Relaxed structures: Hf3Ge

One point defect at a time was put into Hf3Ge: Ge vacancy; Ge interstitial; Hf interstitial. The perfect cell has 32 atoms. Its lattice was held, and the atoms relaxed.

A neutral Ge vacancy in Hf3Ge (P1), 32-atom cell, relaxed in r2SCAN:
31
Lattice="-5.4699 5.4699 -2.7155 -5.4708 -5.4709 -2.7159 0 0.0004 10.8626" pbc="T T T"
Hf -7.803 -1.94 -2.78
Hf -6.452 1.181 -2.561
Hf -5.737 -3.944 -1.479
Hf -5.113 3.961 -1.47
Hf -9.373 0.346 -1.254
Hf -6.67 -0.911 -0.203
Hf -4.313 0.951 -0.186
Hf -3.531 -2.275 0.035
Hf -7.445 2.365 0.007
Ge -5.914 -3.217 1.193
Ge -5.039 3.249 1.211
Ge -2.232 -0.412 1.511
Ge -8.703 0.426 1.512
Hf -7.842 -2.008 2.699
Hf -3.128 1.993 2.689
Hf -4.531 -1.171 2.885
Hf -6.413 1.184 2.913
Hf -5.777 -3.929 3.948
Hf -5.173 3.921 3.961
Hf -1.552 -0.299 4.192
Hf -9.397 0.271 4.204
Hf -6.585 -1.007 5.209
Hf -4.3 0.897 5.289
Hf -3.472 -2.359 5.473
Hf -7.489 2.291 5.526
Ge -5.888 -3.25 6.635
Ge -5.053 3.201 6.637
Ge -2.24 -0.443 6.959
Hf -3.115 1.997 8.131
Hf -4.559 -1.18 8.305
Hf -1.525 -0.323 9.627

A neutral Ge vacancy in Hf3Ge (P1), 32-atom cell, relaxed in PBEsol:
31
Lattice="-5.4267 5.4268 -2.687 -5.4273 -5.4276 -2.6874 -0.0001 0.0004 10.749" pbc="T T T"
Hf -7.751 -1.938 -2.742
Hf -6.403 1.168 -2.55
Hf -5.678 -3.921 -1.466
Hf -5.078 3.937 -1.455
Hf -9.302 0.338 -1.263
Hf -6.618 -0.888 -0.186
Hf -4.272 0.927 -0.171
Hf -3.493 -2.268 0.021
Hf -7.396 2.358 -0.007
Ge -5.864 -3.177 1.181
Ge -5.005 3.21 1.199
Ge -2.225 -0.399 1.496
Ge -8.623 0.418 1.496
Hf -7.787 -1.993 2.688
Hf -3.09 1.988 2.674
Hf -4.512 -1.163 2.848
Hf -6.341 1.183 2.868
Hf -5.72 -3.904 3.902
Hf -5.135 3.897 3.92
Hf -1.532 -0.29 4.151
Hf -9.332 0.261 4.171
Hf -6.551 -0.972 5.176
Hf -4.259 0.875 5.242
Hf -3.436 -2.351 5.406
Hf -7.44 2.273 5.464
Ge -5.834 -3.215 6.561
Ge -5.02 3.162 6.569
Ge -2.226 -0.437 6.887
Hf -3.084 1.98 8.06
Hf -4.537 -1.171 8.208
Hf -1.506 -0.316 9.525

A neutral Ge interstitial in Hf3Ge (P1), 32-atom cell, relaxed in r2SCAN:
33
Lattice="-5.4699 5.4699 -2.7155 -5.4708 -5.4709 -2.7159 0 0.0004 10.8626" pbc="T T T"
Ge -8.793 0.542 -3.866
Hf -7.879 -1.913 -2.801
Hf -6.434 1.245 -2.608
Hf -5.877 -3.869 -1.439
Hf -5.156 3.952 -1.441
Hf -9.435 0.423 -1.204
Hf -6.843 -1.036 -0.393
Hf -4.245 1.123 -0.441
Hf -3.632 -2.255 0.092
Hf -7.355 2.3 0.089
Ge -6.024 -3.258 1.236
Ge -4.988 3.323 1.245
Ge -5.44 -0.047 1.399
Ge -2.217 -0.489 1.571
Ge -8.768 0.51 1.563
Hf -7.789 -1.865 2.722
Hf -3.232 1.867 2.711
Hf -4.398 -1.306 3.245
Hf -6.54 1.293 3.205
Hf -5.84 -3.9 3.997
Hf -5.133 3.959 3.994
Hf -1.582 -0.343 4.236
Hf -9.4 0.37 4.254
Hf -6.674 -0.858 5.417
Hf -4.289 0.957 5.416
Hf -3.5 -2.355 5.612
Hf -7.498 2.461 5.584
Ge -5.946 -3.231 6.666
Ge -5.032 3.318 6.662
Ge -2.226 -0.405 7.01
Hf -3.072 2.077 8.08
Hf -4.606 -1.133 8.26
Hf -1.585 -0.288 9.689

A neutral Ge interstitial in Hf3Ge (P1), 32-atom cell, relaxed in PBEsol:
33
Lattice="-5.4267 5.4268 -2.687 -5.4273 -5.4276 -2.6874 -0.0001 0.0004 10.749" pbc="T T T"
Ge -8.726 0.538 -3.823
Hf -7.832 -1.9 -2.78
Hf -6.375 1.243 -2.601
Hf -5.837 -3.845 -1.428
Hf -5.126 3.926 -1.429
Hf -9.375 0.419 -1.19
Hf -6.813 -1.03 -0.408
Hf -4.207 1.106 -0.446
Hf -3.609 -2.244 0.076
Hf -7.295 2.283 0.069
Ge -5.976 -3.213 1.222
Ge -4.956 3.279 1.234
Ge -5.402 -0.077 1.383
Ge -8.673 0.504 1.546
Ge -2.222 -0.482 1.555
Hf -7.731 -1.849 2.709
Hf -3.208 1.848 2.7
Hf -4.358 -1.311 3.235
Hf -6.47 1.297 3.177
Hf -5.783 -3.881 3.952
Hf -5.09 3.944 3.952
Hf -1.561 -0.334 4.197
Hf -9.326 0.364 4.212
Hf -6.623 -0.833 5.382
Hf -4.248 0.942 5.378
Hf -7.444 2.459 5.528
Hf -3.458 -2.348 5.56
Ge -5.891 -3.2 6.592
Ge -4.991 3.29 6.59
Ge -2.211 -0.397 6.943
Hf -3.028 2.073 7.995
Hf -4.583 -1.128 8.156
Hf -1.562 -0.281 9.592

A neutral Hf interstitial in Hf3Ge (P1), 32-atom cell, relaxed in r2SCAN (doubtful: the result may have an error that comes from the set-up or the analysis):
33
Lattice="-5.4699 5.4699 -2.7155 -5.4708 -5.4709 -2.7159 0 0.0004 10.8626" pbc="T T T"
Ge -8.821 0.504 -3.853
Hf -7.907 -1.984 -2.693
Hf -6.513 1.256 -2.72
Hf -5.142 3.974 -1.527
Hf -5.9 -3.913 -1.38
Hf -9.423 0.302 -1.171
Hf -4.542 1.202 -0.808
Hf -6.592 -0.841 -0.058
Hf -3.611 -2.292 0.067
Hf -7.372 2.253 0.13
Ge -5.032 3.259 1.194
Ge -5.882 -3.237 1.31
Ge -2.104 -0.665 1.64
Ge -8.788 0.399 1.553
Hf -4.361 0.57 1.554
Hf -7.833 -1.914 2.763
Hf -2.946 2.331 2.93
Hf -6.651 1.114 3.131
Hf -4.626 -1.457 3.161
Hf -5.846 -3.994 4.02
Hf -5.299 3.924 3.957
Hf -1.615 -0.301 4.252
Hf -9.475 0.352 4.254
Hf -4.374 0.912 5.302
Hf -3.539 -2.388 5.539
Hf -6.756 -0.851 5.481
Hf -7.557 2.426 5.527
Ge -5.103 3.306 6.601
Ge -6.006 -3.242 6.686
Ge -2.344 -0.418 6.992
Hf -3.09 2.076 8.02
Hf -4.688 -1.22 8.201
Hf -1.688 -0.273 9.706

A neutral Hf interstitial in Hf3Ge (P1), 32-atom cell, relaxed in PBEsol (doubtful: the result may have an error that comes from the set-up or the analysis):
33
Lattice="-5.4267 5.4268 -2.687 -5.4273 -5.4276 -2.6874 -0.0001 0.0004 10.749" pbc="T T T"
Ge -8.748 0.489 -3.823
Hf -7.85 -1.963 -2.655
Hf -6.449 1.242 -2.671
Hf -5.081 3.915 -1.521
Hf -5.89 -3.923 -1.353
Hf -9.365 0.308 -1.176
Hf -4.446 1.135 -0.717
Hf -3.581 -2.309 0.025
Hf -6.375 -0.746 0.028
Hf -7.32 2.215 0.148
Ge -5.029 3.293 1.172
Ge -5.839 -3.212 1.304
Ge -2.088 -0.743 1.543
Ge -8.715 0.269 1.494
Hf -4.161 0.751 1.785
Hf -7.792 -1.959 2.808
Hf -2.882 2.69 2.904
Hf -4.595 -1.471 3.087
Hf -6.629 1.082 3.07
Hf -5.371 3.877 3.899
Hf -5.788 -3.999 3.993
Hf -1.667 -0.242 4.143
Hf -9.431 0.315 4.196
Hf -4.344 0.911 5.172
Hf -6.714 -0.859 5.42
Hf -7.517 2.382 5.441
Hf -3.521 -2.396 5.452
Ge -5.076 3.221 6.515
Ge -5.959 -3.221 6.623
Ge -2.387 -0.402 6.877
Hf -3.07 2.04 7.963
Hf -4.676 -1.22 8.129
Hf -1.633 -0.31 9.549
